Relaxed structures: YAl5N6

Hydrostatic pressure was applied to YAl5N6. The atoms and the lattice relaxed at each pressure.

YAl5N6 (P-3m1), relaxed in rev-vdW-DF2 (CP2K):
{"group": "P-3m1", "cell": {"a": 2.985, "c": 14.65}, "sites": [["Al", "1b", 0, 0, 0.5], ["Al", "2d", "1/3", "2/3", 0.1807], ["Al", "2d", "1/3", "2/3", 0.6594], ["N", "2c", 0, 0, 0.2611], ["N", "2d", "1/3", "2/3", 0.4203], ["N", "2d", "1/3", "2/3", 0.8956], ["Y", "1a", 0, 0, 0]]}

YAl5N6 (P-3m1), at 4 GPa, relaxed in r2SCAN (VASP):
{"group": "P-3m1", "cell": {"a": 2.948, "c": 14.498}, "sites": [["Al", "1b", 0, 0, 0.5], ["Al", "2d", "1/3", "2/3", 0.1819], ["Al", "2d", "1/3", "2/3", 0.6589], ["N", "2c", 0, 0, 0.2618], ["N", "2d", "1/3", "2/3", 0.4206], ["N", "2d", "1/3", "2/3", 0.8946], ["Y", "1a", 0, 0, 0]]}

YAl5N6 (P-3m1), at 4 GPa, relaxed in PBEsol (VASP):
{"group": "P-3m1", "cell": {"a": 2.951, "c": 14.487}, "sites": [["Al", "1b", 0, 0, 0.5], ["Al", "2d", "1/3", "2/3", 0.181], ["Al", "2d", "1/3", "2/3", 0.6593], ["N", "2c", 0, 0, 0.2612], ["N", "2d", "1/3", "2/3", 0.4204], ["N", "2d", "1/3", "2/3", 0.8955], ["Y", "1a", 0, 0, 0]]}

YAl5N6 (P-3m1), at 4 GPa, relaxed in rev-vdW-DF2 (CP2K):
{"group": "P-3m1", "cell": {"a": 2.966, "c": 14.571}, "sites": [["Al", "1b", 0, 0, 0.5], ["Al", "2d", "1/3", "2/3", 0.181], ["Al", "2d", "1/3", "2/3", 0.6593], ["N", "2c", 0, 0, 0.2613], ["N", "2d", "1/3", "2/3", 0.4204], ["N", "2d", "1/3", "2/3", 0.8952], ["Y", "1a", 0, 0, 0]]}

YAl5N6 (P-3m1), at 8 GPa, relaxed in r2SCAN (VASP):
{"group": "P-3m1", "cell": {"a": 2.932, "c": 14.431}, "sites": [["Al", "1b", 0, 0, 0.5], ["Al", "2d", "1/3", "2/3", 0.1821], ["Al", "2d", "1/3", "2/3", 0.6588], ["N", "2c", 0, 0, 0.2619], ["N", "2d", "1/3", "2/3", 0.4206], ["N", "2d", "1/3", "2/3", 0.8943], ["Y", "1a", 0, 0, 0]]}

YAl5N6 (P-3m1), at 8 GPa, relaxed in PBEsol (VASP):
{"group": "P-3m1", "cell": {"a": 2.935, "c": 14.418}, "sites": [["Al", "1b", 0, 0, 0.5], ["Al", "2d", "1/3", "2/3", 0.1812], ["Al", "2d", "1/3", "2/3", 0.6592], ["N", "2c", 0, 0, 0.2614], ["N", "2d", "1/3", "2/3", 0.4204], ["N", "2d", "1/3", "2/3", 0.8952], ["Y", "1a", 0, 0, 0]]}

YAl5N6 (P-3m1), at 8 GPa, relaxed in rev-vdW-DF2 (CP2K):
{"group": "P-3m1", "cell": {"a": 2.95, "c": 14.498}, "sites": [["Al", "1b", 0, 0, 0.5], ["Al", "2d", "1/3", "2/3", 0.1813], ["Al", "2d", "1/3", "2/3", 0.6592], ["N", "2c", 0, 0, 0.2615], ["N", "2d", "1/3", "2/3", 0.4204], ["N", "2d", "1/3", "2/3", 0.8949], ["Y", "1a", 0, 0, 0]]}

YAl5N6 (P-3m1), at 12 GPa, relaxed in r2SCAN (VASP):
{"group": "P-3m1", "cell": {"a": 2.918, "c": 14.369}, "sites": [["Al", "1b", 0, 0, 0.5], ["Al", "2d", "1/3", "2/3", 0.1823], ["Al", "2d", "1/3", "2/3", 0.6587], ["N", "2c", 0, 0, 0.2621], ["N", "2d", "1/3", "2/3", 0.4207], ["N", "2d", "1/3", "2/3", 0.8941], ["Y", "1a", 0, 0, 0]]}

YAl5N6 (P-3m1), at 12 GPa, relaxed in PBEsol (VASP):
{"group": "P-3m1", "cell": {"a": 2.92, "c": 14.355}, "sites": [["Al", "1b", 0, 0, 0.5], ["Al", "2d", "1/3", "2/3", 0.1814], ["Al", "2d", "1/3", "2/3", 0.6591], ["N", "2c", 0, 0, 0.2615], ["N", "2d", "1/3", "2/3", 0.4205], ["N", "2d", "1/3", "2/3", 0.895], ["Y", "1a", 0, 0, 0]]}

YAl5N6 (P-3m1), at 12 GPa, relaxed in rev-vdW-DF2 (CP2K):
{"group": "P-3m1", "cell": {"a": 2.934, "c": 14.429}, "sites": [["Al", "1b", 0, 0, 0.5], ["Al", "2d", "1/3", "2/3", 0.1815], ["Al", "2d", "1/3", "2/3", 0.6591], ["N", "2c", 0, 0, 0.2616], ["N", "2d", "1/3", "2/3", 0.4205], ["N", "2d", "1/3", "2/3", 0.8946], ["Y", "1a", 0, 0, 0]]}
